Relaxed structures: SbP5

Superlattices of SbP5 and SbAs5 were built with (010) interfaces. Each has n planes of P and then n of As, and n was varied. Each stands free: its atoms and lattice relaxed, so the two kinds of layer share one in-plane lattice. The two pure crystals are given unstrained, in the same structure.

SbP5 (Cm), relaxed in PBEsol (VASP):
{"group": "Cm", "cell": {"a": 12.21, "b": 3.573, "c": 5.502, "beta": 109.39}, "sites": [["P", "2a", 0.0218, 0, 0.5305], ["P", "2a", 0.1478, 0.5, 0.647], ["P", "2a", 0.2126, 0.5, 0.3114], ["P", "2a", 0.3347, 0, 0.4605], ["P", "2a", 0.337, 0, 0.8765], ["Sb", "2a", 0.4959, 0.5, 0.0084]]}

SbAs5 (Cm), relaxed in PBEsol (VASP):
{"group": "Cm", "cell": {"a": 13.052, "b": 3.887, "c": 5.682, "beta": 110.92}, "sites": [["As", "2a", 0.0228, 0, 0.5736], ["As", "2a", 0.1604, 0.5, 0.6785], ["As", "2a", 0.1939, 0.5, 0.267], ["As", "2a", 0.3307, 0, 0.3596], ["As", "2a", 0.3443, 0, 0.9266], ["Sb", "2a", 0.4976, 0.5, 0.029]]}
